Crystal record: Pb3Si4C3 (R3m)

This crystal was derived from Sn3Si4C3 (R3m; itself made from Si by substitution) by replacing Sn by Pb.

The geometry is from r2SCAN (VASP, 520 eV cutoff) under symmetry constraints. Values from PBEsol (VASP) and the machine-learned potential PET-OMat-S follow a separate relaxation.

Computing times, on virtual CPUs of a shared AMD EPYC server
Method | k-points | One run
r2SCAN (VASP) | 9×9×9 | 3.7 min on 6 CPUs
PBEsol (VASP) | 9×9×9 | 4.2 min on 2 CPUs
SCAN+rVV10 (VASP) | 9×9×9 | 12 min on 2 CPUs
revTPSS (VASP) | 9×9×9 | 25 min on 1 CPU
PET-OMat-S | n/a | under 1 s on 1 CPU
One run is the wall time to compute the 10-atom cell from scratch, at fixed geometry with those k-points, plus any analysis of its bands, orbitals and charges, which differs between methods.

A machine-learned potential finds that this structure, once disturbed, distorts and gains at least 34 meV per atom. The formation energy's elemental references include diamond-cubic C. The density of states is a broadened average over interpolated bands, and can be 20% or more from the value at the Fermi level itself.

The crystal is trigonal (R3m). Its primitive cell in extended XYZ format, in Å:
10
Lattice="3.5734 0 0 -1.7867 -3.0946 0 0 2.0631 -18.1806" pbc="T T T"
C 0 -2.063 -6.148
C 0 -2.063 -7.568
C 0 0 -16.682
Si 0 0 -3.087
Si 1.787 -1.032 -2.187
Si 0 0 -5.438
Si 0 0 -14.885
Pb 1.787 -1.032 -8.895
Pb 1.787 -1.032 -12.903
Pb 1.787 1.032 -17.654

Formation energy (eV/atom): r2SCAN gives 0.741, PBEsol gives 0.759, PET-OMat-S gives 0.746
Volume per atom (Å³): r2SCAN gives 20.10, PBEsol gives 19.18, PET-OMat-S gives 21.34
Density of states at E_F (states/eV per atom): r2SCAN gives 0.24, PBEsol gives 0.27

It has no band gap in r2SCAN, and the states at the Fermi level are mainly Pb p, C p and Si p.

At 0 K, PET-OMat-S finds almost no stiffness against one strain. In r2SCAN it is unstable against its elements.